Relaxed structures: Mg7InSn2

One point defect at a time was put into Mg7InSn2: Sn vacancy; Mg-on-Sn antisite. The perfect cell has 30 atoms. Its lattice was held, and the atoms relaxed.

Mg7InSn2 (I4/mmm), relaxed in PBEsol:
{"group": "I4/mmm", "cell": {"a": 4.797, "c": 21.028}, "sites": [["In", "2b", 0, 0, 0.5], ["Mg", "2a", 0, 0, 0], ["Mg", "4d", 0, 0.5, 0.25], ["Mg", "8g", 0, 0.5, 0.0897], ["Sn", "4e", 0, 0, 0.17]]}

A neutral Sn vacancy in Mg7InSn2 (I4/mmm), 30-atom cell, relaxed in r2SCAN:
{"group": "Fmm2", "cell": {"a": 6.811, "b": 20.434, "c": 21.004}, "sites": [["In", "4a", 0, 0, 0.4993], ["In", "8c", 0, 0.1624, 0.9984], ["Mg", "4a", 0, 0, 0.0008], ["Mg", "8b", 0.25, 0.25, 0.0839], ["Mg", "8b", 0.25, 0.25, 0.2508], ["Mg", "8b", 0.25, 0.25, 0.4131], ["Mg", "8c", 0, 0.1574, 0.4944], ["Mg", "16e", 0.2307, 0.0765, 0.9031], ["Mg", "16e", 0.2332, 0.0791, 0.7557], ["Mg", "16e", 0.2453, 0.0826, 0.0929], ["Sn", "4a", 0, 0, 0.1768], ["Sn", "8c", 0, 0.1652, 0.3324], ["Sn", "8c", 0, 0.1667, 0.67]]}

A neutral Sn vacancy in Mg7InSn2 (I4/mmm), 30-atom cell, relaxed in PBEsol:
{"group": "Fmm2", "cell": {"a": 6.783, "b": 20.35, "c": 21.028}, "sites": [["In", "4a", 0, 0, 0.4991], ["In", "8c", 0, 0.1619, 0.9983], ["Mg", "4a", 0, 0, 0.001], ["Mg", "8b", 0.25, 0.25, 0.0841], ["Mg", "8b", 0.25, 0.25, 0.251], ["Mg", "8b", 0.25, 0.25, 0.4129], ["Mg", "8c", 0, 0.1571, 0.4946], ["Mg", "16e", 0.2309, 0.0763, 0.9026], ["Mg", "16e", 0.2325, 0.0793, 0.7555], ["Mg", "16e", 0.2456, 0.0824, 0.0935], ["Sn", "4a", 0, 0, 0.1773], ["Sn", "8c", 0, 0.1648, 0.3325], ["Sn", "8c", 0, 0.167, 0.6699]]}

A neutral Mg-on-Sn antisite in Mg7InSn2 (I4/mmm), 30-atom cell, relaxed in r2SCAN:
{"group": "Fmm2", "cell": {"a": 6.811, "b": 20.434, "c": 21.004}, "sites": [["In", "4a", 0, 0, 0.5], ["In", "8c", 0, 0.1684, 0.0007], ["Mg", "4a", 0, 0, 0.8363], ["Mg", "4a", 0, 0, 0.9918], ["Mg", "8b", 0.25, 0.25, 0.0905], ["Mg", "8b", 0.25, 0.25, 0.2482], ["Mg", "8b", 0.25, 0.25, 0.4098], ["Mg", "8c", 0, 0.1664, 0.5016], ["Mg", "16e", 0.2429, 0.0808, 0.0893], ["Mg", "16e", 0.2453, 0.0818, 0.753], ["Mg", "16e", 0.2469, 0.0854, 0.4088], ["Sn", "4a", 0, 0, 0.1732], ["Sn", "8c", 0, 0.1645, 0.668], ["Sn", "8c", 0, 0.1692, 0.3282]]}

A neutral Mg-on-Sn antisite in Mg7InSn2 (I4/mmm), 30-atom cell, relaxed in PBEsol:
{"group": "Fmm2", "cell": {"a": 6.783, "b": 20.35, "c": 21.028}, "sites": [["In", "4a", 0, 0, 0.4997], ["In", "8c", 0, 0.1688, 0.0006], ["Mg", "4a", 0, 0, 0.8365], ["Mg", "4a", 0, 0, 0.9922], ["Mg", "8b", 0.25, 0.25, 0.0914], ["Mg", "8b", 0.25, 0.25, 0.248], ["Mg", "8b", 0.25, 0.25, 0.4091], ["Mg", "8c", 0, 0.167, 0.5017], ["Mg", "16e", 0.243, 0.0809, 0.0894], ["Mg", "16e", 0.2454, 0.0818, 0.7527], ["Mg", "16e", 0.2465, 0.0857, 0.409], ["Sn", "4a", 0, 0, 0.1732], ["Sn", "8c", 0, 0.1641, 0.6681], ["Sn", "8c", 0, 0.1688, 0.328]]}
